Crystal record: SnSi6C3Ge4 (Cm)

The starting structure is that of SiGe (F-43m), with 3/7 of the Ge replaced by C and 1/7 of the Si replaced by Sn in one ordered arrangement.

Method
We optimised the atoms and lattice with plane-wave PBEsol in VASP, keeping the symmetry. For comparison we relaxed it with the machine-learned potential PET-OMat-S.

Computing times, on virtual CPUs of a shared Intel Xeon server
Method | k-points | One run
PBEsol (VASP) | 10×10×2 | not given
r2SCAN (GPAW) | 10×10×2 | 4.5 min on 8 CPUs
MS-B86bl (VASP) | 10×10×2 | not given
PET-OMat-S | n/a | under 1 s on 1 CPU
One run is the wall time to compute the 14-atom cell from scratch, at fixed geometry with those k-points, plus any analysis of its bands, orbitals and charges, which differs between methods.

A machine-learned potential finds that this structure, once disturbed, distorts and gains at least 14 meV per atom. The formation energy's elemental references include diamond-cubic C. Optical values are for the mean permittivity over polarisations, from direct transitions, broadened by 0.1 eV or more, and lack excitons, local fields and phonons. They have a k-mesh of their own (14×14×4), which can leave them a few per cent off. Free electrons have Gaussian fillings of 0.2 eV here, and an assumed damping of 0.1 eV. In tests on known metals, the reflectance of orange or red light was typically 5 points off, but up to 30 in coloured ones such as copper and gold.

Properties
Method | Formation energy (eV/atom) | Volume per atom (Å³) | Reflectance at 589 nm (%) | Refractive index at 589 nm
PBEsol | 0.159 | 16.08 | 54.7 | 4.41
PET-OMat-S | 0.190 | 16.76 | n/a | n/a

It has no band gap in PBEsol. r2SCAN in the program VASP has no result, as its relaxation didn't settle in 14 steps. The tight-binding model GFN1-xTB has no result, as it failed a test of convergence.

Stability
At 0 K, PET-OMat-S finds it unstable, with imaginary vibration in a supercell of 56 atoms (down to 104i cm⁻¹). In PBEsol it is unstable against its elements.

Structure
The crystal is monoclinic (Cm). Its primitive cell in POSCAR format:
SnSi6C3Ge4
1.0
-5.4742 1.5819 -0.0017
-5.4742 -1.5819 -0.0017
-1.2358 0 12.9966
C Si Ge Sn
3 6 4 1
Direct
0.4663 0.4663 0.0693
0.2019 0.2019 0.9746
0.9382 0.9382 0.8755
0.024 0.024 0.9961
0.5122 0.5122 0.2059
0.7618 0.7618 0.9013
0.2926 0.2926 0.0903
0.7579 0.7579 0.3895
0.468 0.468 0.7915
0.9724 0.9724 0.3471
0.6869 0.6869 0.7363
0.7215 0.7215 0.2156
0.3458 0.3458 0.6367
0.1003 0.1003 0.5202